Relaxed structures: Pb4SnS2Se3

Films of Pb4SnS2Se3 with (11-20) faces were cut to different thicknesses. Each has the bulk's composition, and bare surfaces. Indices refer to the conventional cell of the ordered crystal (R-3m). The in-plane lattice was held at the bulk's, and all atoms relaxed.

The (11-20) surface of Pb4SnS2Se3 (R-3m), 4.3 Å film, relaxed in PBE (Quantum ESPRESSO):
20
Lattice="17.7823 -0.0004 0 -1.0451 7.394 0 0 0 15.1574" pbc="T T F"
Pb 14.099 0.874 6.556
Pb 6.748 2.258 6.572
Sn -0.523 3.697 6.617
Pb 9.989 5.136 6.572
Pb 2.638 6.52 6.556
Se 8.891 0 6.714
Se 1.526 1.402 6.726
Se 15.211 5.991 6.726
S 12.053 3.001 6.959
S 4.684 4.392 6.959
S 5.207 0.695 8.198
S 11.53 6.698 8.198
Se 15.734 2.294 8.431
Se 8.369 3.697 8.443
Se 1.004 5.099 8.431
Sn 0 0 8.54
Pb 10.512 1.439 8.585
Pb 3.161 2.823 8.601
Pb 13.576 4.571 8.601
Pb 6.225 5.955 8.585

The (11-20) surface of Pb4SnS2Se3 (R-3m), 6.5 Å film, relaxed in PBE (Quantum ESPRESSO):
30
Lattice="17.7823 -0.0004 0 -1.0451 7.394 0 0 0 17.3147" pbc="T T F"
Pb 13.854 1.127 6.503
Pb 2.883 6.267 6.503
Se 8.891 0 6.552
Se 1.243 1.367 6.712
S 12.161 3.063 6.65
Sn -0.523 3.697 6.653
S 4.576 4.33 6.65
Se 15.494 6.026 6.712
Pb 6.75 1.839 6.858
Pb 9.987 5.554 6.858
Sn 0 0 8.657
S 5.01 0.403 8.657
Pb 10.562 1.699 8.657
Se 15.752 2.26 8.657
Pb 3.052 2.728 8.657
Se 8.369 3.697 8.657
Pb 13.685 4.666 8.657
Se 0.985 5.134 8.657
Pb 6.175 5.695 8.657
S 11.727 6.991 8.657
Pb 6.75 1.839 10.457
Pb 9.987 5.554 10.457
Se 1.243 1.367 10.603
Se 15.494 6.026 10.603
S 12.161 3.063 10.665
Sn -0.523 3.697 10.661
S 4.576 4.33 10.665
Se 8.891 0 10.763
Pb 13.854 1.127 10.812
Pb 2.883 6.267 10.812

The (11-20) surface of Pb4SnS2Se3 (R-3m), 8.6 Å film, relaxed in PBE (Quantum ESPRESSO):
40
Lattice="17.7823 -0.0004 0 -1.0451 7.394 0 0 0 19.4721" pbc="T T F"
Se 8.891 0 6.511
Pb 14.043 0.82 6.47
Se 1.534 1.441 6.521
Pb 6.715 2.235 6.504
Sn -0.523 3.697 6.512
Pb 10.023 5.159 6.504
Se 15.203 5.952 6.521
Pb 2.695 6.574 6.47
S 12.048 2.983 6.717
S 4.69 4.411 6.717
S 5.211 0.714 8.234
S 11.527 6.68 8.234
Sn 0 0 8.334
Se 15.717 2.25 8.326
Se 1.02 5.143 8.326
Pb 10.498 1.442 8.427
Pb 3.143 2.887 8.439
Se 8.369 3.697 8.361
Pb 13.594 4.506 8.439
Pb 6.239 5.951 8.427
Pb 14.116 0.809 11.033
Pb 6.761 2.254 11.045
Pb 9.976 5.139 11.045
Pb 2.621 6.584 11.033
Se 8.891 0 11.111
Se 1.543 1.446 11.146
Sn -0.523 3.697 11.138
Se 15.195 5.947 11.146
S 12.049 2.983 11.238
S 4.688 4.411 11.238
S 5.212 0.714 12.755
S 11.525 6.68 12.755
Sn 0 0 12.961
Pb 10.545 1.462 12.968
Se 15.726 2.255 12.951
Pb 3.217 2.877 13.002
Se 8.369 3.697 12.961
Pb 13.52 4.517 13.002
Se 1.012 5.138 12.951
Pb 6.192 5.932 12.968
